Relaxed structures: WRh3

In WRh3, one Rh atom in 18 was replaced by Ca, Sr or Y. All runs used one cell of 24 atoms, in which the atoms and the lattice relaxed.

WRh3 (P63/mmc), relaxed in HSE12:
{"group": "P6_3/mmc", "cell": {"a": 5.438, "c": 4.292}, "sites": [["Rh", "6h", 0.1667, 0.3335, 0.25], ["W", "2d", "1/3", "2/3", 0.75]]}

Ca substituting for Rh in WRh3 (P63/mmc), 1 in 18, relaxed in r2SCAN:
24
Lattice="5.546 0 4.3823 -2.7769 4.7463 4.3872 -2.7769 -4.7463 4.3872" pbc="T T T"
Rh -0.038 -1.568 3.308
Rh -1.368 0.793 3.297
Rh 1.376 0.833 3.281
W -0.001 -3.237 5.373
Rh -1.435 -0.829 5.443
Rh 1.443 -0.821 5.42
Rh 4.168 -0.797 5.448
Rh -2.778 -3.159 5.484
W -2.778 1.567 5.484
Rh 0.013 1.561 5.479
Rh -1.4 3.95 5.514
W 2.769 1.509 5.589
Rh -1.458 0.863 7.648
Rh 1.392 -3.913 7.682
W -2.901 -1.614 7.697
W 2.892 -1.614 7.652
Ca -0.005 -1.418 7.675
Rh -4.187 0.793 7.67
Rh 1.449 0.863 7.701
W -0.005 3.149 7.675
Rh 2.806 3.179 7.655
Rh -1.453 -0.821 9.929
Rh 1.425 -0.829 9.907
Rh -0.022 1.561 9.871

Ca substituting for Rh in WRh3 (P63/mmc), 1 in 18, relaxed in PBEsol:
24
Lattice="5.5114 0 4.366 -2.76 4.7217 4.3715 -2.76 -4.7217 4.3715" pbc="T T T"
Rh -0.032 -1.559 3.293
Rh -1.36 0.789 3.284
Rh 1.365 0.821 3.27
W -0.002 -3.21 5.364
Rh -1.422 -0.822 5.423
Rh 1.426 -0.817 5.405
Rh 4.144 -0.791 5.433
Rh -2.761 -3.144 5.464
Rh 0.009 1.55 5.462
W -2.761 1.561 5.464
Rh -1.394 3.931 5.489
W 2.752 1.511 5.558
W 2.863 -1.603 7.624
Ca -0.005 -1.417 7.647
Rh -4.162 0.789 7.644
Rh -1.443 0.852 7.626
W -0.005 3.138 7.647
Rh 2.782 3.163 7.629
Rh 1.385 -3.901 7.652
W -2.873 -1.603 7.67
Rh 1.433 0.852 7.668
Rh -0.019 1.55 9.832
Rh -1.436 -0.817 9.888
Rh 1.412 -0.822 9.87

Ca substituting for Rh in WRh3 (P63/mmc), 1 in 18, relaxed in HSE06:
24
Lattice="5.5231 0 4.3577 -2.7662 4.7262 4.3635 -2.7662 -4.7262 4.3635" pbc="T T T"
Rh -0.046 -1.562 3.298
Rh -1.358 0.783 3.279
Rh 1.367 0.836 3.263
W 0.001 -3.233 5.332
Rh -1.431 -0.827 5.415
Rh 1.445 -0.814 5.388
Rh 4.151 -0.792 5.411
Rh 0.014 1.558 5.443
Rh -2.767 -3.138 5.454
W -2.767 1.556 5.454
Rh -1.396 3.935 5.491
W 2.754 1.493 5.57
Rh 1.388 -3.89 7.639
W 2.888 -1.609 7.611
Ca -0.005 -1.406 7.633
Rh -4.176 0.783 7.629
Rh -1.46 0.862 7.601
W -0.005 3.131 7.633
Rh 2.802 3.164 7.604
W -2.899 -1.609 7.655
Rh 1.45 0.862 7.665
Rh -0.025 1.558 9.823
Rh -1.456 -0.814 9.877
Rh 1.42 -0.827 9.85

Ca substituting for Rh in WRh3 (P63/mmc), 1 in 18, relaxed in HSE12:
24
Lattice="5.514 0 4.3504 -2.7627 4.7169 4.3575 -2.7627 -4.7169 4.3575" pbc="T T T"
Rh -0.049 -1.557 3.294
Rh -1.353 0.778 3.273
Rh 1.364 0.837 3.258
W 0.003 -3.23 5.319
Rh -2.764 -3.128 5.446
Rh -1.43 -0.827 5.407
Rh 1.443 -0.813 5.379
Rh 4.143 -0.79 5.401
W -2.764 1.551 5.446
Rh 0.013 1.557 5.431
Rh -1.394 3.927 5.485
W 2.747 1.487 5.566
Rh 1.386 -3.879 7.627
W -2.898 -1.606 7.644
W 2.885 -1.606 7.599
Ca -0.007 -1.401 7.621
Rh -4.175 0.778 7.62
Rh -1.465 0.861 7.587
W -0.007 3.122 7.621
Rh 2.799 3.16 7.592
Rh 1.452 0.861 7.656
Rh 1.416 -0.827 9.836
Rh -0.026 1.557 9.812
Rh -1.457 -0.813 9.864

Sr substituting for Rh in WRh3 (P63/mmc), 1 in 18, relaxed in r2SCAN:
24
Lattice="5.5817 0 4.4051 -2.7931 4.7665 4.408 -2.7931 -4.7665 4.408" pbc="T T T"
Rh -0.045 -1.568 3.332
Rh -1.368 0.797 3.311
Rh 1.375 0.814 3.284
W -0.002 -3.281 5.371
Rh -1.467 -0.822 5.439
Rh 1.491 -0.817 5.411
Rh -2.794 -3.167 5.51
Rh 4.205 -0.809 5.472
W -2.794 1.579 5.51
Rh 0.03 1.569 5.492
Rh -1.417 3.958 5.545
W 2.79 1.486 5.645
Rh 1.413 -3.952 7.732
W -2.956 -1.631 7.741
W 2.951 -1.631 7.683
Sr -0.003 -1.414 7.712
Rh -4.219 0.797 7.708
Rh -1.493 0.905 7.666
W -0.003 3.153 7.712
Rh 2.833 3.199 7.685
Rh 1.488 0.905 7.759
Rh -0.035 1.569 9.932
Rh -1.497 -0.817 10.013
Rh 1.462 -0.822 9.985

Sr substituting for Rh in WRh3 (P63/mmc), 1 in 18, relaxed in PBEsol:
24
Lattice="5.5407 0 4.3864 -2.7741 4.7411 4.3911 -2.7741 -4.7411 4.3911" pbc="T T T"
Rh -0.038 -1.56 3.312
Rh -1.359 0.793 3.298
Rh 1.362 0.802 3.276
W -0.003 -3.248 5.363
Rh -1.449 -0.816 5.421
Rh 1.464 -0.815 5.399
Rh -2.775 -3.152 5.488
Rh 4.174 -0.799 5.455
W -2.775 1.571 5.488
Rh 0.021 1.558 5.475
Rh -1.409 3.942 5.518
W 2.768 1.493 5.609
Rh -1.475 0.888 7.647
Rh 1.403 -3.939 7.696
W -2.921 -1.617 7.711
W 2.912 -1.617 7.652
Sr -0.004 -1.419 7.682
Rh -4.191 0.793 7.679
Rh 1.466 0.888 7.717
W -0.004 3.144 7.682
Rh 2.803 3.181 7.66
Rh 1.441 -0.816 9.942
Rh -0.03 1.558 9.888
Rh -1.473 -0.815 9.964

Sr substituting for Rh in WRh3 (P63/mmc), 1 in 18, relaxed in HSE06:
24
Lattice="5.5608 0 4.3798 -2.7838 4.745 4.3841 -2.7838 -4.745 4.3841" pbc="T T T"
Rh -0.056 -1.56 3.323
Rh -1.36 0.787 3.291
Rh 1.368 0.821 3.267
W 0.001 -3.275 5.33
Rh -1.464 -0.821 5.414
Rh 1.496 -0.81 5.381
Rh 4.19 -0.806 5.433
Rh -2.784 -3.147 5.48
W -2.784 1.57 5.48
Rh 0.033 1.566 5.453
Rh -1.414 3.939 5.522
W 2.775 1.47 5.626
W 2.946 -1.626 7.644
Rh -1.498 0.904 7.613
Rh 2.831 3.185 7.632
Rh 1.408 -3.924 7.688
W -2.954 -1.626 7.696
Sr -0.004 -1.401 7.67
Rh -4.209 0.787 7.669
Rh 1.49 0.904 7.726
W -0.004 3.131 7.67
Rh 1.456 -0.821 9.926
Rh -0.04 1.566 9.887
Rh -1.504 -0.81 9.959

Sr substituting for Rh in WRh3 (P63/mmc), 1 in 18, relaxed in HSE12:
24
Lattice="5.5543 0 4.3746 -2.78 4.7347 4.3783 -2.78 -4.7347 4.3783" pbc="T T T"
Rh -0.059 -1.553 3.32
Rh -1.355 0.782 3.284
Rh 1.368 0.824 3.264
W 0.005 -3.27 5.318
Rh -1.463 -0.823 5.405
Rh 1.497 -0.81 5.37
Rh 4.182 -0.806 5.424
Rh 0.033 1.564 5.442
Rh -2.78 -3.14 5.473
W -2.78 1.566 5.473
Rh -1.409 3.929 5.518
W 2.769 1.465 5.623
W 2.946 -1.624 7.634
Rh -1.504 0.905 7.6
Rh 2.832 3.181 7.622
Rh 1.406 -3.911 7.677
W -2.953 -1.624 7.686
Sr -0.003 -1.39 7.66
Rh -4.206 0.782 7.661
Rh 1.497 0.905 7.72
W -0.003 3.117 7.66
Rh -1.504 -0.81 9.95
Rh 1.456 -0.823 9.915
Rh -0.04 1.564 9.877

Y substituting for Rh in WRh3 (P63/mmc), 1 in 18, relaxed in r2SCAN:
24
Lattice="5.5571 0 4.3981 -2.7827 4.7562 4.4033 -2.7827 -4.7562 4.4033" pbc="T T T"
Rh -0.038 -1.567 3.328
Rh -1.369 0.788 3.319
Rh 1.379 0.84 3.294
W -0.008 -3.261 5.365
Rh 1.457 -0.815 5.44
Rh -2.783 -3.162 5.504
Rh -1.442 -0.827 5.467
Rh 4.181 -0.798 5.459
W -2.783 1.576 5.504
Rh 0.016 1.571 5.495
Rh -1.408 3.958 5.544
W 2.781 1.495 5.637
Rh 1.394 -3.916 7.708
W -2.931 -1.63 7.734
W 2.921 -1.63 7.672
Y -0.005 -1.427 7.703
Rh -4.198 0.788 7.689
Rh -1.464 0.874 7.668
Rh 1.454 0.874 7.737
W -0.005 3.153 7.703
Rh 2.811 3.189 7.675
Rh 1.433 -0.827 9.938
Rh -0.026 1.571 9.911
Rh -1.467 -0.815 9.966

Y substituting for Rh in WRh3 (P63/mmc), 1 in 18, relaxed in PBEsol:
24
Lattice="5.5206 0 4.3819 -2.7639 4.7316 4.3864 -2.7639 -4.7316 4.3864" pbc="T T T"
Rh -0.031 -1.559 3.309
Rh -1.358 0.785 3.305
Rh 1.367 0.824 3.284
W -0.006 -3.234 5.355
Rh -1.427 -0.82 5.447
Rh 1.438 -0.813 5.424
Rh 4.155 -0.79 5.445
Rh -2.764 -3.145 5.483
W -2.764 1.57 5.483
Rh 0.014 1.56 5.478
Rh -1.4 3.941 5.516
W 2.762 1.498 5.606
W 2.888 -1.614 7.644
Rh -1.448 0.861 7.645
Rh 1.388 -3.907 7.677
W -2.896 -1.614 7.703
Y -0.004 -1.434 7.674
Rh -4.171 0.785 7.66
Rh 1.44 0.861 7.702
W -0.004 3.145 7.674
Rh 2.787 3.173 7.652
Rh -1.446 -0.813 9.923
Rh 1.419 -0.82 9.9
Rh -0.022 1.56 9.869

Y substituting for Rh in WRh3 (P63/mmc), 1 in 18, relaxed in HSE06:
24
Lattice="5.5375 0 4.3721 -2.7733 4.7349 4.3778 -2.7733 -4.7349 4.3778" pbc="T T T"
Rh -0.045 -1.563 3.319
Rh -1.362 0.778 3.301
Rh 1.374 0.849 3.275
W -0.007 -3.257 5.32
Rh -1.438 -0.828 5.441
Rh 1.462 -0.807 5.41
Rh 4.166 -0.795 5.418
Rh -2.774 -3.144 5.472
W -2.774 1.567 5.472
Rh 0.018 1.567 5.455
Rh -1.403 3.94 5.52
W 2.769 1.478 5.618
W 2.922 -1.628 7.627
Rh -4.186 0.778 7.643
Rh -1.466 0.875 7.617
Rh 2.808 3.172 7.619
Rh 1.389 -3.886 7.663
W -2.932 -1.628 7.689
Y -0.005 -1.408 7.658
Rh 1.455 0.875 7.699
W -0.005 3.131 7.658
Rh -1.473 -0.807 9.906
Rh 1.427 -0.828 9.875
Rh -0.029 1.567 9.86

Y substituting for Rh in WRh3 (P63/mmc), 1 in 18, relaxed in HSE12:
24
Lattice="5.53 0 4.3661 -2.7699 4.7252 4.3722 -2.7699 -4.7252 4.3722" pbc="T T T"
Rh -0.048 -1.559 3.318
Rh -1.359 0.774 3.296
Rh 1.372 0.851 3.27
W -0.006 -3.254 5.305
Rh -1.435 -0.829 5.435
Rh 1.464 -0.804 5.402
Rh 4.161 -0.794 5.408
Rh 0.019 1.565 5.443
Rh -2.771 -3.135 5.465
W -2.771 1.564 5.465
Rh -1.402 3.931 5.516
W 2.764 1.472 5.618
W 2.922 -1.625 7.617
Y -0.006 -1.403 7.648
Rh -4.182 0.774 7.634
Rh -1.467 0.875 7.602
W -0.006 3.122 7.648
Rh 2.807 3.166 7.605
Rh 1.387 -3.874 7.653
W -2.933 -1.625 7.679
Rh 1.456 0.875 7.693
Rh -1.475 -0.804 9.893
Rh 1.424 -0.829 9.861
Rh -0.031 1.565 9.852
